Relaxed structures: AlGa3PAs2Sb

One point defect at a time was put into AlGa3PAs2Sb: P vacancy; P interstitial. The perfect cell has 32 atoms. Its lattice was held, and the atoms relaxed.

AlGa3PAs2Sb (P1), relaxed in PBEsol:
32
Lattice="5.4843 -2.025 6.8946 6.7061 6.075 -0.0025 -7.928 2.025 6.8996" pbc="T T T"
Ga 0.461 2.026 1.21
Sb 3.031 2.025 1.703
Ga 3.692 4.05 3.138
As -0.588 2.024 3.474
As 6.118 4.049 3.472
Al 0.002 -0.001 4.783
Al 6.708 2.024 4.781
Al 0.002 4.049 4.783
As 2.443 0 5.204
As -4.263 2.025 5.207
As 2.443 4.05 5.204
Ga 3.156 2.025 6.386
Ga -3.55 4.05 6.389
Ga 9.862 4.05 6.384
Ga 3.156 6.075 6.386
P 5.47 2.025 6.854
P -1.236 4.05 6.856
P 5.47 6.075 6.854
Ga -0.761 2.026 8.107
Ga 5.945 4.05 8.105
Ga -0.761 6.075 8.107
Sb 1.809 2.025 8.6
Sb 8.516 4.05 8.598
Sb 1.809 6.075 8.6
Ga 2.47 0 10.035
Ga -4.236 2.025 10.037
Ga 2.47 4.05 10.035
As -1.81 2.024 10.371
As 4.896 4.049 10.369
Al -1.22 -0.001 11.68
As 1.221 4.05 12.102
P 4.248 6.075 13.751

A neutral P vacancy in AlGa3PAs2Sb (P1), 32-atom cell, relaxed in PBEsol:
31
Lattice="5.4843 -2.025 6.8946 6.7061 6.075 -0.0025 -7.928 2.025 6.8996" pbc="T T T"
Sb 2.836 1.99 1.675
Ga 3.624 4.031 3.145
As -0.563 1.981 3.503
As 6.075 4.028 3.461
Al 0.076 -0.065 4.819
Al 6.815 2.084 4.826
Al -0.054 4.041 4.788
As 2.382 4.043 5.21
As -4.277 2.019 5.252
As 2.573 -0.166 5.357
Ga 3.147 2.007 6.352
Ga -3.616 4.095 6.41
Ga 3.112 6.038 6.441
P 5.466 2.065 6.821
P -1.296 4.006 6.842
Ga 10.684 4.081 6.818
P 5.451 6.077 6.845
Ga 5.684 -0.07 7.975
Ga 5.998 4.06 8.032
Ga -1.04 6.163 7.957
Ga -0.741 2.013 8.082
Sb 8.613 4.044 8.535
Sb 1.832 2.009 8.623
Sb 1.61 6.124 8.561
Ga 2.487 -0.043 10.083
Ga -4.316 2.03 10.072
Ga 2.353 4.104 10.057
As -1.84 2.109 10.347
As 4.836 4.014 10.279
Al -1.056 0.001 11.282
As 1.357 4.234 12.258

A neutral P interstitial in AlGa3PAs2Sb (P1), 32-atom cell, spin-polarized, relaxed in PBEsol:
33
Lattice="5.4843 -2.025 6.8946 6.7061 6.075 -0.0025 -7.928 2.025 6.8996" pbc="T T T"
P 0.719 0.415 1.358
Sb 3.014 2.147 1.736
Ga 3.758 4.128 3.193
As 6.165 4.046 3.505
As -0.629 2.221 3.681
Al 0.078 0.062 4.687
Al 6.706 1.977 4.735
Al -0.027 4.191 4.921
As 2.493 0.016 5.197
As -4.285 2.001 5.204
As 2.422 4.096 5.208
Ga 9.832 3.998 6.327
Ga 3.122 2.071 6.372
Ga -3.63 4.036 6.38
Ga 3.182 6.077 6.399
P -1.294 7.513 6.53
P -1.198 0.009 6.775
P 5.444 2.212 6.762
P -1.329 3.881 6.895
Ga 6.017 4.135 8.024
Ga -0.772 1.925 8.099
Ga -0.801 5.764 8.138
Ga 5.851 0.612 8.369
Sb 1.791 2.054 8.586
Sb 8.589 4.098 8.598
Sb 1.774 6.103 8.574
Ga -4.257 2.068 9.994
Ga 2.491 4.087 9.99
Ga 2.48 0.069 10.055
As 4.921 4.009 10.245
As -1.833 1.984 10.346
Al -1.187 -0.086 11.523
As 1.197 4.01 12.038
